Computed properties of Lu2Ge2Te7 (C2/m)

This crystal was built from Sc2Ge2O7 (C2/m) by replacing O by Te, then replacing Sc by Lu.

PBEsol: plane-wave DFT (VASP), gave the structure
PET-OMAD-S: machine-learned potential, relaxed for itself
r2SCAN: meta-GGA DFT (VASP), relaxed for itself

Computing times, on virtual CPUs of a shared Intel Xeon server
Method | k-points | One run
PBEsol (VASP) | 4×4×5 | 2.3 min on 6 CPUs
r2SCAN (VASP) | 4×4×5 | 3.3 min on 16 CPUs
r2SCAN-L (VASP) | 4×4×5 | 50 min on 4 CPUs
HSE06 (VASP) | 3×3×3 | 26 min on 16 CPUs
PET-OMAD-S | n/a | 1 s on 1 CPU
One run is the wall time to compute the 11-atom cell from scratch, at fixed geometry with those k-points, plus any analysis of its bands, orbitals and charges, which differs between methods.

A machine-learned potential finds that this structure, once disturbed, distorts and gains at least 77 meV per atom. The density of states is a broadened average over interpolated bands, and can be 20% or more from the value at the Fermi level itself.

Property | Method and value
Formation energy (eV/atom) | PBEsol gives −0.365, PET-OMAD-S gives −0.304, r2SCAN gives −0.504
Volume per atom (Å³) | PBEsol gives 34.35, PET-OMAD-S gives 35.50, r2SCAN gives 36.52
Density of states within 0.4 eV of E_F (states/eV per atom) | PBEsol gives 0.39, r2SCAN gives 0.42

It has no band gap in PBEsol, and the states at the Fermi level are mainly Te p.

At 0 K, PET-OMAD-S finds it unstable, with imaginary vibration at the zone centre (down to 87i cm⁻¹).

data_Lu2Ge2Te7
_symmetry_space_group_name_H-M 'C2/m'
_symmetry_Int_Tables_number 12
_cell_length_a 10.081
_cell_length_b 11.467
_cell_length_c 6.625
_cell_angle_alpha 90
_cell_angle_beta 99.33
_cell_angle_gamma 90
loop_
_atom_site_label
_atom_site_fract_x
_atom_site_fract_y
_atom_site_fract_z
Te1 0 0 0.5
Te2 0.5722 0 0.2414
Te3 0.2617 0.1989 0.2302
Lu1 0 0.2859 0
Ge1 0.2461 0 0.424